Relaxed structures: TaIr3

In TaIr3, every Ta atom was replaced by V, Fe or Nb. Each began in the structure of TaIr3, and the atoms and the lattice relaxed within its symmetry.

FeIr3 (Pm-3m), spin-polarized, relaxed in LDA (GPAW) (doubtful):
{"group": "Pm-3m", "cell": {"a": 3.715}, "sites": [["Fe", "1a", 0, 0, 0], ["Ir", "3c", 0, 0.5, 0.5]]}

VIr3 (Pm-3m), held on the lattice of TaIr3, relaxed in PBEsol (our DFT code):
{"group": "Pm-3m", "cell": {"a": 3.883}, "sites": [["Ir", "3c", 0, 0.5, 0.5], ["V", "1a", 0, 0, 0]]}

VIr3 (Pm-3m), held on the lattice of TaIr3, relaxed in LDA (GPAW):
{"group": "Pm-3m", "cell": {"a": 3.856}, "sites": [["Ir", "3c", 0, 0.5, 0.5], ["V", "1a", 0, 0, 0]]}
